Cubic Sc4As3Se from first principles

The starting structure is a calculated one from the Alexandria database (agm003562611).

Method
r2SCAN: meta-GGA DFT, gave the structure
HSE06: hybrid DFT, relaxed for itself
PBEsol: plane-wave DFT, relaxed for itself
SevenNet-l3i5: machine-learned potential, relaxed for itself

Computing times, on virtual CPUs of a shared Intel Xeon server
Method | k-points | One run
r2SCAN | 7×7×7 | 37 s on 1 CPU
PBEsol | 7×7×7 | 19 s on 1 CPU
r2SCAN+SOC | 7×7×7 | 77 s on 1 CPU
HSE06 | 6×6×6 | 47 s on 6 CPUs
SevenNet-l3i5 | n/a | under 1 s on 1 CPU
One run is the wall time to compute the 8-atom cell from scratch, at fixed geometry with those k-points, plus any analysis of its bands, orbitals and charges, which differs between methods.

The resistivity is only the part that phonons cause in a perfect, ordered crystal, by the Boltzmann equation with harmonic phonons and no thermal expansion. In tests, half of 74 compounds measured 1.1 to 2 times r2SCAN's value, or 1.2 to 2.1 times PBEsol's, in part from their defects. A quarter measured more, carbides often several times as much, and a few about a third less than was computed. HSE06 tends to make a metal's bands too wide and its moments too large, so a GGA is often nearer to measurement. The density of states is a broadened average over interpolated bands, and can be 20% or more from the value at the Fermi level itself.

Structure
The crystal is cubic (Pm-3m). Its primitive cell in extended XYZ format, in Å:
8
Lattice="5.4656 0 0 0 5.4656 0 0 0 5.4656" pbc="T T T"
Sc 0 0 0
Sc 0 2.733 2.733
Sc 2.733 0 2.733
Sc 2.733 2.733 0
As 2.733 0 0
As 0 2.733 0
As 0 0 2.733
Se 2.733 2.733 2.733

Stability
At 0 K, r2SCAN finds no imaginary vibration in a supercell of 64 atoms.

Properties
Property | r2SCAN | HSE06 | PBEsol | SevenNet-l3i5
Formation energy (eV/atom) | −1.719 | −1.692 | −1.531 | −1.472
Volume per atom (Å³) | 20.41 | 20.29 | 19.71 | 20.75
Resistivity from phonons at 300 K (mean over directions), in μΩ cm | 18.3 | n/a | 17.6 | n/a
Bulk modulus (GPa) | n/a | n/a | 94 | 84
Density of states at E_F (states/eV per atom) | 0.22 | 0.19 | 0.23 | n/a
Shear modulus (GPa) | n/a | n/a | 60 | 39

It has no band gap in r2SCAN, and the states at the Fermi level are mainly Sc d. It has none in HSE06 either.